Computed properties of Ta4WC5 (C2/m)

Ta4WC5 was modelled from Ta4NbC5 (C2/m; itself made from TaC by substitution) by replacing Nb by W.

How was it computed?
Structure relaxed by PBEsol in the program GPAW. Relaxed separately: the machine-learned potential PET-OMAD-S.

Computing times, on virtual CPUs of a shared server
Method | k-points | One run
PBEsol (GPAW) | 10×10×10 | 5.6 min on 8 CPUs
PET-OMAD-S | n/a | under 1 s on 1 CPU
One run is the wall time to compute the 10-atom cell from scratch, at fixed geometry with those k-points, plus any analysis of its bands, orbitals and charges, which differs between methods.

The density of states is a broadened average over interpolated bands, and can be 20% or more from the value at the Fermi level itself. The formation energy's elemental references include diamond-cubic C.

Where are the atoms?
The crystal is monoclinic (C2/m). Its primitive cell in JSON:
{"lattice_angstrom": [[0.0, -3.1237, 0.0], [-5.1893, 1.5619, 0.0016], [-1.4132, 1.5619, -6.6709]], "species": ["C", "C", "C", "C", "C", "W", "Ta", "Ta", "Ta", "Ta"], "fractional": [[0.4013, 0.2026, 0.5999], [0.0, 0.0, 0.0], [0.5987, 0.7974, 0.4001], [0.2, 0.6016, 0.7984], [0.8, 0.3984, 0.2016], [0.0, 0.5, 0.5], [0.4005, 0.6974, 0.1037], [0.5995, 0.3026, 0.8963], [0.2023, 0.1033, 0.3014], [0.7977, 0.8967, 0.6986]]}

What does the calculation predict?
Method | Formation energy (eV/atom) | Volume per atom (Å³) | Bulk modulus (GPa) | Density of states at E_F (states/eV per atom)
PBEsol | −0.505 | 10.81 | n/a | 0.32
PET-OMAD-S | −0.512 | 10.81 | 313 | n/a

It has no band gap in PBEsol, and the states at the Fermi level are mainly Ta d and W d.

What has been measured?
A sample of this composition has been made, with a cell that fits Fm-3m (Demirskyi et al., 2023).

What is known of its stability?
At 0 K, PET-OMAD-S finds it unstable, with imaginary vibration at the zone centre (down to 53i cm⁻¹).